Relaxed structures: Ti3Ir

In Ti3Ir, every Ti atom was replaced by V, Cr or Nb. Each began in the structure of Ti3Ir, and the atoms and the lattice relaxed within its symmetry.

V3Ir (Pm-3n), relaxed in PBE (our DFT code):
{"group": "Pm-3n", "cell": {"a": 4.782}, "sites": [["Ir", "2a", 0, 0, 0], ["V", "6c", 0, 0.5, 0.25]]}

Cr3Ir (Pm-3n), relaxed in PBE (our DFT code) (doubtful):
{"group": "Pm-3n", "cell": {"a": 4.644}, "sites": [["Cr", "6c", 0, 0.5, 0.25], ["Ir", "2a", 0, 0, 0]]}

Nb3Ir (Pm-3n), relaxed in PBE (our DFT code):
{"group": "Pm-3n", "cell": {"a": 5.166}, "sites": [["Ir", "2a", 0, 0, 0], ["Nb", "6c", 0, 0.5, 0.25]]}

Nb3Ir (Pm-3n), relaxed in LDA (SIESTA):
{"group": "Pm-3n", "cell": {"a": 5.083}, "sites": [["Ir", "2a", 0, 0, 0], ["Nb", "6c", 0, 0.5, 0.25]]}

V3Ir (Pm-3n), held on the lattice of Ti3Ir, relaxed in PBE (our DFT code):
{"group": "Pm-3n", "cell": {"a": 5.016}, "sites": [["Ir", "2a", 0, 0, 0], ["V", "6c", 0, 0.5, 0.25]]}
